Relaxed structures: MoSSe

Sheets with different numbers of (0001) layers were taken from layered MoSSe, stacked as in the bulk. Indices refer to the conventional cell of the ordered crystal (R3m). Each sheet stands free in vacuum, and its atoms and in-plane lattice relaxed.

A sheet of MoSSe (R3m), 5 layers, relaxed in PBE+D3(BJ) (VASP):
15
Lattice="3.2158 0 0 -1.6079 2.7849 0 0 0 40.7564" pbc="T T F"
S 0 1.857 6.425
Mo 0 0 7.958
Se 0 1.857 9.667
S 0 0 12.582
Mo 1.608 0.928 14.109
Se 0 0 15.82
S 1.608 0.928 18.754
Mo 0 1.857 20.282
Se 1.608 0.928 21.994
S 0 1.857 24.928
Mo 0 0 26.456
Se 0 1.857 28.167
S 0 0 31.097
Mo 1.608 0.928 32.627
Se 0 0 34.34
